Computed properties of TiMoNi4 (C2/m)

The starting structure is that of VNi2 (Immm), with V replaced by equal parts of Ti and Mo in one ordered arrangement.

How was it computed?
The DFT code relaxed the cell in PBEsol, with the DFT code's soft PAW datasets, plane waves to 420 eV, Gaussian smearing of 0.1 eV. That geometry also served for r2SCAN. A copy was also relaxed with the machine-learned potential PET-OMat-S.

Computing times, on virtual CPUs of a shared Intel Xeon (Granite Rapids) server
Method | k-points | One run
PBEsol | 14×14×14 | 88 s on 12 CPUs
r2SCAN | 14×14×14 | 3.3 min on 4 CPUs
PET-OMat-S | n/a | under 1 s on 1 CPU
One run is the wall time to compute the 6-atom cell from scratch, at fixed geometry with those k-points, plus any analysis of its bands, orbitals and charges, which differs between methods.

The density of states is a broadened average over interpolated bands, and can be 20% or more from the value at the Fermi level itself. The properties listed below are for a state with no moment on Ni.

Where are the atoms?
The crystal is monoclinic, C2/m (No. 12), with a = 8.445 Å, b = 2.660 Å, c = 6.956 Å, β = 114.3°. Its sites are Ti 2a (0, 0, 0); Ni 4i (0.330, 0, 2/3), 4i (0.333, 0, 0.164); Mo 2c (0, 0, 1/2).

What does the calculation predict?
Formation energy (eV/atom): PBEsol gives −0.275, PET-OMat-S gives −0.249
Volume per atom (Å³): PBEsol gives 11.87, PET-OMat-S gives 12.28
Bulk modulus (GPa): PET-OMat-S gives 196
Density of states at E_F (states/eV per atom): PBEsol gives 0.68, r2SCAN gives 0.62

It has no band gap in PBEsol. The force field EAM has no result, as it relaxes the parent to another structure.

What is known of its stability?
At 0 K, PET-OMat-S finds no imaginary vibration in a supercell of 48 atoms.